Relaxed structures: CoN

A uniaxial stress strained CoN along [111]. Positive strain is tensile. The atoms and the rest of the lattice relaxed, so that the only stress is the imposed one.

CoN (F-43m), relaxed in PBE (VASP):
{"group": "F-43m", "cell": {"a": 4.248}, "sites": [["Co", "4a", 0, 0, 0], ["N", "4c", 0.25, 0.25, 0.25]]}

CoN (F-43m), -1.2% uniaxial strain along [111], relaxed in PBE (VASP):
{"group": "R3m", "cell": {"a": 3.018, "c": 7.269}, "sites": [["Co", "3a", 0, 0, 0.0008], ["N", "3a", 0, 0, 0.7492]]}

CoN (F-43m), -2.4% uniaxial strain along [111], relaxed in PBE (VASP):
{"group": "R3m", "cell": {"a": 3.032, "c": 7.181}, "sites": [["Co", "3a", 0, 0, 0.0016], ["N", "3a", 0, 0, 0.7484]]}

CoN (F-43m), -3.6% uniaxial strain along [111], relaxed in PBE (VASP):
{"group": "R3m", "cell": {"a": 3.046, "c": 7.093}, "sites": [["Co", "3a", 0, 0, 0.9975], ["N", "3a", 0, 0, 0.2525]]}

CoN (F-43m), -3.6% uniaxial strain along [111], other dimensions held, relaxed in PBE (VASP):
{"group": "R3m", "cell": {"a": 3.004, "c": 7.093}, "sites": [["Co", "3a", 0, 0, 0.002], ["N", "3a", 0, 0, 0.748]]}
